Relaxed structures: Ru3PtPd2Si3

In Ru3PtPd2Si3, one Pt atom in 4 was replaced by Zn, Ag or Pb. All runs used one cell of 36 atoms, in which the atoms and the lattice relaxed.

Zn substituting for Pt in Ru3PtPd2Si3 (Pm), 1 in 4, relaxed in r2SCAN:
36
Lattice="-6.4841 3.7368 0.0412 6.4841 3.7368 -0.0412 0.0669 0 -10.3615" pbc="T T T"
Si 0.107 1.895 -10.352
Si 0.107 5.579 -10.352
Pt 0.915 3.737 -8.984
Zn -5.582 3.737 -8.943
Si -3.15 3.737 -8.69
Si 3.284 3.737 -8.715
Ru -1.026 1.773 -8.149
Ru -1.026 5.7 -8.149
Pd 2.05 1.781 -7.383
Pd 2.05 5.693 -7.383
Si -0.138 3.737 -6.882
Si 6.319 3.737 -6.804
Ru -2.421 3.737 -6.52
Ru 4.008 3.737 -6.535
Ru -0.696 1.885 -5.292
Ru -0.696 5.588 -5.292
Pd -4.911 3.737 -5.16
Pd 1.557 3.737 -5.243
Si -3.184 1.881 -5.126
Si -3.184 5.593 -5.126
Pt 4.111 3.737 -3.798
Pt -2.381 3.737 -3.747
Si 0.018 3.737 -3.521
Si -6.443 3.737 -3.422
Ru 1.982 1.855 -2.985
Ru 1.982 5.619 -2.985
Pd -1.026 1.861 -2.205
Pd -1.026 5.612 -2.205
Si 3.126 3.737 -1.68
Si -3.418 3.737 -1.65
Ru 0.845 3.737 -1.353
Ru -5.684 3.737 -1.208
Ru 2.534 1.874 -0.086
Pd -1.692 3.737 -0.053
Ru 2.534 5.599 -0.086
Pd 4.809 3.737 -0.043

Zn substituting for Pt in Ru3PtPd2Si3 (Pm), 1 in 4, relaxed in PBEsol:
36
Lattice="-6.3816 3.7204 0.0507 6.3816 3.7204 -0.0507 0.0807 0 -10.3983" pbc="T T T"
Si 0.113 1.886 -10.394
Pd 4.844 3.72 -10.426
Si 0.113 5.555 -10.394
Zn -5.479 3.72 -8.989
Pt 0.92 3.72 -9.034
Si 3.26 3.72 -8.75
Si -3.072 3.72 -8.714
Ru -1.054 1.786 -8.184
Ru -1.054 5.655 -8.184
Pd 1.953 1.767 -7.383
Pd 1.953 5.673 -7.383
Si -0.095 3.72 -6.914
Si 6.269 3.72 -6.869
Ru 3.963 3.72 -6.576
Ru -2.378 3.72 -6.543
Ru -0.665 1.873 -5.318
Ru -0.665 5.567 -5.318
Si -3.147 1.869 -5.154
Pd 1.549 3.72 -5.243
Si -3.147 5.572 -5.154
Pd -4.821 3.72 -5.147
Pt 4.063 3.72 -3.852
Pt -2.325 3.72 -3.79
Si 0.036 3.72 -3.518
Si -6.329 3.72 -3.411
Ru 1.956 1.851 -2.994
Ru 1.956 5.59 -2.994
Pd -1.074 1.852 -2.175
Pd -1.074 5.589 -2.175
Si -3.313 3.72 -1.67
Si 3.133 3.72 -1.701
Ru 0.851 3.72 -1.36
Ru -5.575 3.72 -1.213
Ru 2.525 1.859 -0.076
Ru 2.525 5.581 -0.076
Pd -1.643 3.72 -0.042

Ag substituting for Pt in Ru3PtPd2Si3 (Pm), 1 in 4, relaxed in r2SCAN:
36
Lattice="-6.4799 3.7616 -0.0107 6.4799 3.7616 0.0107 -0.0178 0 -10.3785" pbc="T T T"
Si 0.014 1.912 -10.354
Si 0.014 5.611 -10.354
Pt 0.829 3.762 -8.967
Ag -5.637 3.762 -8.923
Si -3.146 3.762 -8.696
Si 3.216 3.762 -8.692
Ru -1.323 1.867 -8.186
Ru -1.323 5.656 -8.186
Pd 2.185 1.86 -7.391
Pd 2.185 5.664 -7.391
Si -0.167 3.762 -6.87
Si 6.267 3.762 -6.751
Ru -2.443 3.762 -6.495
Ru 4.007 3.762 -6.491
Ru -0.743 1.9 -5.34
Ru -0.743 5.623 -5.34
Pd -4.94 3.762 -5.239
Pd 1.524 3.762 -5.239
Si -3.215 1.881 -5.121
Si -3.215 5.642 -5.121
Pt -2.413 3.762 -3.756
Pt 4.08 3.762 -3.754
Si -6.47 3.762 -3.504
Si -0.011 3.762 -3.518
Ru 1.905 1.866 -2.994
Ru 1.905 5.657 -2.994
Pd -1.041 1.879 -2.214
Pd -1.041 5.644 -2.214
Si -3.437 3.762 -1.663
Si 3.108 3.762 -1.645
Ru -5.709 3.762 -1.298
Ru 0.822 3.762 -1.346
Ru 2.523 1.898 -0.148
Pd -1.686 3.762 -0.092
Ru 2.523 5.626 -0.148
Pd 4.812 3.762 -0.008

Ag substituting for Pt in Ru3PtPd2Si3 (Pm), 1 in 4, relaxed in PBEsol:
36
Lattice="-6.3613 3.7404 -0.0053 6.3613 3.7404 0.0053 -0.0088 0 -10.4488" pbc="T T T"
Si 0.011 1.895 -10.438
Pd 4.728 3.74 -10.432
Si 0.011 5.586 -10.438
Pt 0.831 3.74 -9.067
Ag -5.514 3.74 -9.029
Si -3.088 3.74 -8.739
Si 3.173 3.74 -8.737
Ru -1.284 1.856 -8.233
Ru -1.284 5.625 -8.233
Pd 2.043 1.85 -7.387
Pd 2.043 5.631 -7.387
Si -0.114 3.74 -6.937
Si 6.212 3.74 -6.841
Ru -2.392 3.74 -6.551
Ru 3.945 3.74 -6.554
Ru -0.703 1.885 -5.383
Ru -0.703 5.596 -5.383
Si -3.17 1.87 -5.174
Pd -4.84 3.74 -5.237
Pd 1.508 3.74 -5.246
Si -3.17 5.611 -5.174
Pt -2.353 3.74 -3.823
Pt 4.019 3.74 -3.827
Si -6.347 3.74 -3.507
Si 0.001 3.74 -3.52
Ru 1.879 1.863 -3.009
Ru 1.879 5.618 -3.009
Pd -1.106 1.868 -2.181
Pd -1.106 5.613 -2.181
Si -3.321 3.74 -1.699
Si 3.105 3.74 -1.68
Ru 0.818 3.74 -1.359
Ru -5.592 3.74 -1.321
Ru 2.505 1.883 -0.152
Ru 2.505 5.598 -0.152
Pd -1.646 3.74 -0.061

Pb substituting for Pt in Ru3PtPd2Si3 (Pm), 1 in 4, relaxed in r2SCAN:
36
Lattice="-6.7333 3.7355 0.0189 6.7333 3.7355 -0.0189 0.0266 0 -10.2987" pbc="T T T"
Pt 0.913 3.736 -8.873
Pb -5.785 3.736 -8.693
Si 3.395 3.736 -8.686
Si -2.969 3.736 -8.59
Ru -1.251 1.831 -8.106
Ru -1.251 5.64 -8.106
Pd 2.489 1.833 -7.471
Pd 2.489 5.638 -7.471
Si -0.205 3.736 -6.837
Ru 4.128 3.736 -6.424
Si 6.359 3.736 -6.439
Ru -2.497 3.736 -6.348
Pd 1.578 3.736 -5.279
Ru -0.778 1.957 -5.214
Pd -5.1 3.736 -5.243
Ru -0.778 5.514 -5.214
Si -3.331 1.88 -5.032
Si -3.331 5.591 -5.032
Pt 4.245 3.736 -3.7
Pt -2.51 3.736 -3.613
Si -0.004 3.736 -3.536
Si -6.656 3.736 -3.448
Ru 1.992 1.81 -3.013
Ru 1.992 5.661 -3.013
Pd -1.001 1.838 -2.282
Pd -1.001 5.633 -2.282
Si 3.145 3.736 -1.682
Si -3.697 3.736 -1.6
Ru 0.843 3.736 -1.369
Ru -5.961 3.736 -1.139
Ru 2.585 1.948 -0.173
Pd -1.799 3.736 -0.2
Ru 2.585 5.523 -0.173
Pd 4.927 3.736 -0.098
Si -0.045 1.965 -0.04
Si -0.045 5.506 -0.04

Pb substituting for Pt in Ru3PtPd2Si3 (Pm), 1 in 4, relaxed in PBEsol:
36
Lattice="-6.6611 3.7194 0.0381 6.6611 3.7194 -0.0381 0.0558 0 -10.2804" pbc="T T T"
Pt 0.917 3.719 -8.875
Pb -5.711 3.719 -8.672
Si 3.382 3.719 -8.687
Si -2.944 3.719 -8.594
Ru -1.253 1.819 -8.086
Ru -1.253 5.62 -8.086
Pd 2.441 1.838 -7.441
Pd 2.441 5.601 -7.441
Si -0.155 3.719 -6.821
Si 6.335 3.719 -6.456
Ru -2.448 3.719 -6.357
Ru 4.108 3.719 -6.438
Pd 1.602 3.719 -5.257
Ru -0.743 1.945 -5.192
Pd -5.012 3.719 -5.204
Ru -0.743 5.494 -5.192
Si -3.299 1.869 -5.027
Si -3.299 5.57 -5.027
Pt 4.209 3.719 -3.726
Pt -2.477 3.719 -3.632
Si 0.017 3.719 -3.524
Si -6.583 3.719 -3.43
Ru 1.965 1.818 -3.001
Ru 1.965 5.621 -3.001
Pd -1.014 1.834 -2.266
Pd -1.014 5.604 -2.266
Si 3.161 3.719 -1.677
Si -3.618 3.719 -1.605
Ru 0.86 3.719 -1.361
Ru -5.879 3.719 -1.135
Ru 2.586 1.918 -0.156
Pd -1.752 3.719 -0.19
Ru 2.586 5.521 -0.156
Pd 4.908 3.719 -0.093
Si -0.057 1.948 -0.047
Si -0.057 5.491 -0.047
